Relaxed structures: Th3Ge2

In Th3Ge2, every Ge atom was replaced by Si or Pb. Each began in the structure of Th3Ge2, and the atoms and the lattice relaxed within its symmetry.

Th3Ge2 (P4/mbm), relaxed in r2SCAN+SOC:
{"group": "P4/mbm", "cell": {"a": 8.0, "c": 4.157}, "sites": [["Ge", "4g", 0.1222, 0.3778, 0], ["Th", "2a", 0, 0, 0], ["Th", "4h", 0.1758, 0.6758, 0.5]]}

Th3Si2 (P4/mbm), relaxed in r2SCAN+SOC:
{"group": "P4/mbm", "cell": {"a": 7.85, "c": 4.165}, "sites": [["Si", "4g", 0.1129, 0.3871, 0], ["Th", "2a", 0, 0, 0], ["Th", "4h", 0.1802, 0.6802, 0.5]]}

Th3Pb2 (P4/mbm), relaxed in PBEsol:
{"group": "P4/mbm", "cell": {"a": 8.469, "c": 4.25}, "sites": [["Pb", "4g", 0.1304, 0.3696, 0], ["Th", "2a", 0, 0, 0], ["Th", "4h", 0.1717, 0.6717, 0.5]]}

Th3Pb2 (P4/mbm), relaxed in r2SCAN+SOC:
{"group": "P4/mbm", "cell": {"a": 8.566, "c": 4.306}, "sites": [["Pb", "4g", 0.1336, 0.3664, 0], ["Th", "2a", 0, 0, 0], ["Th", "4h", 0.1686, 0.6686, 0.5]]}

Th3Si2 (P4/mbm), held on the lattice of Th3Ge2, relaxed in r2SCAN:
{"group": "P4/mbm", "cell": {"a": 7.998, "c": 4.164}, "sites": [["Si", "4g", 0.113, 0.387, 0], ["Th", "2a", 0, 0, 0], ["Th", "4h", 0.1799, 0.6799, 0.5]]}

Th3Si2 (P4/mbm), held on the lattice of Th3Ge2, relaxed in PBEsol:
{"group": "P4/mbm", "cell": {"a": 7.889, "c": 4.104}, "sites": [["Si", "4g", 0.1129, 0.3871, 0], ["Th", "2a", 0, 0, 0], ["Th", "4h", 0.1806, 0.6806, 0.5]]}

Th3Si2 (P4/mbm), held on the lattice of Th3Ge2, relaxed in r2SCAN+SOC:
{"group": "P4/mbm", "cell": {"a": 8.0, "c": 4.157}, "sites": [["Si", "4g", 0.1135, 0.3865, 0], ["Th", "2a", 0, 0, 0], ["Th", "4h", 0.1792, 0.6792, 0.5]]}
